Crystal record: TaVSi2As2 (P4mm)

The starting structure is a calculated one from the Open Quantum Materials Database.

Our DFT code relaxed the cell in r2SCAN, with our DFT code's soft PAW datasets, plane waves to 500 eV, Gaussian smearing of 0.1 eV. A copy was also relaxed with the hybrid HSE06 (our DFT code), PBEsol (VASP) and the machine-learned potential PET-OMAD-S.

Computing times, on virtual CPUs of a shared Intel Xeon server
Method | k-points | One run
r2SCAN (our DFT code) | 12×12×5 | 2.3 min on 1 CPU
r2SCAN (VASP) | 12×12×5 | not given
PBEsol (VASP) | 12×12×5 | not given
r2SCAN-L (VASP) | 12×12×5 | not given
r2SCAN+SOC (our DFT code) | 12×12×5 | 6.6 min on 1 CPU
N12-SX (VASP) | 10×10×4 | not given
HSE06 (our DFT code) | 10×10×4 | 4.1 min on 4 CPUs
PET-OMAD-S | n/a | under 1 s on 1 CPU
PBEsol+DMFT (w2dynamics) | 10×10×4 | not given
One run is the wall time to compute the 6-atom cell from scratch, at fixed geometry with those k-points, plus any analysis of its bands, orbitals and charges, which differs between methods. N12-SX (VASP) takes its exact exchange from every second k-point along each axis. DMFT's k-points and times are for primitive cells, which can have fewer atoms, and one run covers its bands and all the iterations of its loop.

HSE06 tends to make a metal's bands too wide and its moments too large, so a GGA is often nearer to measurement. The density of states is a broadened average over interpolated bands, and can be 20% or more from the value at the Fermi level itself.

Property | Method and value
Formation energy (eV/atom) | r2SCAN gives −0.498, HSE06 gives −0.573, PBEsol gives −0.549, PET-OMAD-S gives −0.552
Volume per atom (Å³) | r2SCAN gives 15.18, HSE06 gives 14.96, PBEsol gives 14.94, PET-OMAD-S gives 14.96
Bulk modulus (GPa) | PET-OMAD-S gives 156
Density of states at E_F (states/eV per atom) | r2SCAN gives 0.23, HSE06 gives 0.16, PBEsol gives 0.26

It has no band gap in r2SCAN, and the states at the Fermi level are mainly V d and Ta d. It has none in N12-SX or HSE06 either. Dynamical mean-field theory (PBEsol+DMFT in w2dynamics; U = 4.9 eV and J = 0.64 eV on V d; a static U of 2 eV on As p) describes the paramagnet at 600 K. Such results depend on U and J, and some true Mott insulators stay metals. The paramagnet is a Fermi liquid. It has a mass enhancement of 1.1 and no large unscreened d moment.

At 0 K, PET-OMAD-S finds no imaginary vibration in a supercell of 24 atoms.

The crystal is tetragonal (P4mm). Its primitive cell in POSCAR format:
TaVSi2As2
1.0
0 -2.4368 2.4368
0 2.4368 2.4368
-7.6683 0 0
Si V As Ta
2 1 2 1
Direct
0.5 0 0.7373
0 0.5 0.7373
0.5 0.5 0.4932
0 0 0.3693
0.5 0.5 0.1418
0 0 0.0004